WVCN (Cm)

This crystal was modelled from WMoCN (Cm; itself made from WN by substitution) by replacing Mo by V.

We optimised the atoms and lattice with plane-wave PBEsol in Quantum ESPRESSO, keeping the symmetry. For comparison we relaxed it with the machine-learned potential SevenNet-0 and RPBE (VASP).

Computing times, on virtual CPUs of a shared server
Method | k-points | One run
PBEsol (Quantum ESPRESSO) | 13×13×13 | 1.9 min on 6 CPUs
RPBE (VASP) | 13×13×13 | not given
r2SCAN (VASP) | 13×13×13 | not given
SevenNet-0 | n/a | under 1 s on 1 CPU
One run is the wall time to compute the 4-atom cell from scratch, at fixed geometry with those k-points, plus any analysis of its bands, orbitals and charges, which differs between methods.

The formation energy's elemental references include diamond-cubic C. The density of states is a broadened average over interpolated bands, and can be 20% or more from the value at the Fermi level itself.

{"space_group": "Cm (No. 8)", "abc_angstrom": [7.312, 2.829, 4.863], "angles": [90, 131.58, 90], "sites": [["C", "2a", 0.4985, 0, 0.8352], ["N", "2a", 0.0002, 0, 0.3307], ["V", "2a", 0.7512, 0, 0.7517], ["W", "2a", 0.25, 0, 0.2491]]}

Property | Method and value
Formation energy (eV/atom) | PBEsol gives −0.704, SevenNet-0 gives −0.430, RPBE gives −0.487
Volume per atom (Å³) | PBEsol gives 9.41, SevenNet-0 gives 9.66, RPBE gives 9.82
Bulk modulus (GPa) | SevenNet-0 gives 332
Density of states at E_F (states/eV per atom) | PBEsol gives 0.15, RPBE gives 0.15
Highest phonon at Γ (cm⁻¹) | SevenNet-0 gives 643

It has no band gap in PBEsol, and the states at the Fermi level are mainly V d and W d.

At 0 K, local-orbital AM05 in the program SIESTA finds no imaginary vibration at the zone centre.